Tetragonal Mg3PtZn2 from first principles

This crystal was derived from Mg3PtAu2 (P4/mmm) by replacing Au by Zn.

How was it computed?
The geometry is from r2SCAN (500 eV cutoff) under symmetry constraints. Values from the hybrid HSE06 follow a separate relaxation.

Computing times, on virtual CPUs of a shared Intel Xeon server
Method | k-points | One run
r2SCAN | 11×11×4 | 65 s on 1 CPU
r2SCAN+SOC | 11×11×4 | 2.8 min on 2 CPUs
HISS | 9×9×3 | 1.9 min on 2 CPUs
HSE06 | 9×9×3 | 85 s on 2 CPUs
One run is the wall time to compute the 6-atom cell from scratch, at fixed geometry with those k-points, plus any analysis of its bands, orbitals and charges, which differs between methods.

The plasma energy is the unscreened one, from the bands' slopes on the Fermi surface, which was sampled on a fine grid of its own, and not on the k-mesh. It is not the plasmon's energy, which is shifted by transitions between bands. Among metals that have been measured, Drude fits to optical data mostly come within 10% of such values for simple and noble metals. They are up to about 40% lower for transition metals and their compounds, and lower still for strongly correlated ones. The mean over directions is a root mean square. Spin-orbit coupling can matter with Pt: in tests on metals with 5d elements, it lowered the plasma energy by 5% typically and 17% at most. The product ρλ of resistivity and mean free path follows from the Fermi surface alone, which was sampled on a fine grid of its own, and not on the k-mesh. It assumes one mean free path λ for all electrons, and gives neither ρ nor λ by itself. The smaller it is, the less resistivity a thin film's or wire's surfaces add. As a guide to real films it is rough: among metals that have been measured, fits to resistivity against thickness match it for some, and are larger for most, at times tenfold. The mean over directions is a harmonic one. Spin-orbit coupling can matter with Pt: in tests on W and Pt, it raised ρλ by 10 to 25%. HSE06 tends to make a metal's bands too wide and its moments too large, so a GGA is often nearer to measurement.

Where are the atoms?
data_Mg3PtZn2
_symmetry_space_group_name_H-M 'P4/mmm'
_symmetry_Int_Tables_number 123
_cell_length_a 3.288
_cell_length_b 3.288
_cell_length_c 9.256
_cell_angle_alpha 90
_cell_angle_beta 90
_cell_angle_gamma 90
loop_
_atom_site_label
_atom_site_fract_x
_atom_site_fract_y
_atom_site_fract_z
Mg1 0 0 0
Mg2 0 0 0.3454
Pt1 0.5 0.5 0.5
Zn1 0.5 0.5 0.1799

What does the calculation predict?
Method | Formation energy (eV/atom) | Volume per atom (Å³) | Drude plasma energy (mean over directions), in eV | Resistivity times mean free path, ρλ (mean over directions), in 10⁻¹⁶ Ω m²
r2SCAN | −0.369 | 16.68 | 7.06 | 11.3
HSE06 | −0.389 | 17.06 | n/a | n/a

It has no band gap in r2SCAN. It has none in HISS or HSE06 either.

What is known of its stability?
At 0 K, PBEsol in a DFT program finds an imaginary vibration in a supercell of 192 atoms, which may only come from too few k-points.